Relaxed structures: Sn3SiGe4

One point defect at a time was put into strained Sn3SiGe4: Sn-on-Si antisite; Ge vacancy (next to 3 Ge and 1 Si); O interstitial. The perfect cell has 32 atoms. Its lattice was held, and the atoms relaxed.

Sn3SiGe4 (Cm), under -0.5% of biaxial strain in the (11-20) plane (on the ordered crystal's own axes), relaxed in PBE:
{"group": "Cm", "cell": {"a": 7.342, "b": 4.297, "c": 14.114, "beta": 90.0}, "sites": [["Ge", "2a", 0.0008, 0, 0.8824], ["Ge", "2a", 0.3364, 0, 0.8296], ["Ge", "2a", 0.4995, 0.5, 0.6067], ["Ge", "2a", 0.5, 0.5, 0.4301], ["Si", "2a", 0.3346, 0, 0.6551], ["Sn", "2a", 0.1638, 0.5, 0.1612], ["Sn", "2a", 0.165, 0.5, 0.3634], ["Sn", "2a", 0.5, 0.5, 0.0715]]}

A neutral Sn-on-Si antisite in Sn3SiGe4 (Cm), under -0.5% of biaxial strain in the (11-20) plane (on the ordered crystal's own axes), 32-atom cell, relaxed in PBE:
32
Lattice="0 7.3418 4.2974 0 7.3418 -4.2974 -14.1144 0 4.2974" pbc="T T T"
Ge -2.2 8.55 -2.149
Sn -13.07 7.339 -0.061
Si -4.876 4.898 0.024
Ge -2.408 4.883 0.01
Ge -8.088 7.326 0.047
Ge -1.611 7.329 0.029
Sn -8.987 9.801 -0.003
Ge -2.408 12.225 -0.01
Ge -5.611 7.278 0.123
Sn -4.866 1.213 2.149
Sn -13.124 3.656 2.149
Ge -8.087 3.704 2.149
Ge -1.603 3.692 2.149
Ge -5.609 3.806 2.149
Sn -11.949 6.147 2.149
Sn -9.122 6.118 2.149
Si -4.874 8.539 2.149
Ge -2.418 8.541 2.149
Sn -13.058 11.034 2.149
Ge -8.039 11 2.149
Ge -5.55 11.012 2.149
Ge -1.676 11.003 2.149
Sn -8.92 13.473 2.149
Ge -5.611 7.278 4.174
Sn -11.842 2.47 4.292
Si -4.876 4.898 4.273
Ge -8.088 7.326 4.251
Ge -1.611 7.329 4.268
Sn -11.842 9.812 4.303
Sn -8.987 9.801 4.301
Sn -13.07 7.339 4.358
Sn -11.75 6.117 6.446

A neutral Ge vacancy (next to 3 Ge and 1 Si) in Sn3SiGe4 (Cm), under -0.5% of biaxial strain in the (11-20) plane (on the ordered crystal's own axes), 32-atom cell, relaxed in PBE:
31
Lattice="0 7.3418 4.2974 0 7.3418 -4.2974 -14.1144 0 4.2974" pbc="T T T"
Ge -1.809 7.271 -0.173
Sn -13.235 7.216 -0.055
Ge -7.91 7.43 -0.077
Ge -5.368 7.535 -0.056
Ge -2.393 4.762 0.04
Si -4.834 5.025 -0.031
Sn -8.999 9.844 0
Ge -2.393 12.104 -0.04
Si -4.464 1.564 2.149
Ge -2.156 3.216 2.149
Sn -13.108 3.726 2.149
Ge -8.057 3.749 2.149
Ge -5.554 3.881 2.149
Sn -11.745 6.224 2.149
Sn -8.843 6.272 2.149
Ge -2.292 8.403 2.149
Si -4.744 8.679 2.149
Sn -13.449 10.726 2.149
Ge -1.692 10.897 2.149
Ge -8.024 11.038 2.149
Ge -5.537 11.121 2.149
Sn -8.998 13.486 2.149
Sn -11.877 2.357 4.299
Si -4.834 5.025 4.329
Sn -11.877 9.698 4.296
Sn -8.999 9.844 4.298
Sn -13.235 7.216 4.352
Ge -7.91 7.43 4.374
Ge -5.368 7.535 4.353
Ge -1.809 7.271 4.471
Sn -11.912 5.851 6.446

A neutral O interstitial in Sn3SiGe4 (Cm), under -0.5% of biaxial strain in the (11-20) plane (on the ordered crystal's own axes), 32-atom cell, relaxed in PBE:
33
Lattice="0 7.3418 4.2974 0 7.3418 -4.2974 -14.1144 0 4.2974" pbc="T T T"
O -3.638 8.94 -2.221
Ge -1.874 8.533 -2.146
Sn -13.099 7.212 -0.128
Si -4.944 4.847 0.048
Ge -2.467 4.812 0.039
Ge -5.624 7.297 0.027
Ge -8.105 7.352 0.041
Sn -9.068 9.805 -0.012
Ge -2.464 12.166 -0.028
Ge -1.664 7.246 0.082
Si -5.219 1.239 2.138
Ge -8.241 3.754 2.147
Sn -11.999 6.047 2.106
Sn -9.188 6.185 2.141
Ge -5.785 3.697 2.162
Ge -1.502 3.734 2.157
Si -4.915 8.499 2.153
Ge -2.463 8.512 2.161
Ge -8.075 10.96 2.151
Ge -5.577 10.967 2.16
Ge -1.722 10.969 2.155
Sn -12.992 11.243 2.193
Sn -8.883 13.458 2.155
Sn -13.171 3.549 2.302
Ge -1.631 7.243 4.219
Sn -13.135 7.411 4.222
Si -4.943 4.846 4.274
Ge -8.119 7.331 4.258
Ge -5.645 7.29 4.264
Sn -9.061 9.793 4.308
Sn -11.905 9.893 4.336
Sn -11.906 2.359 4.463
Sn -11.67 6.304 6.28
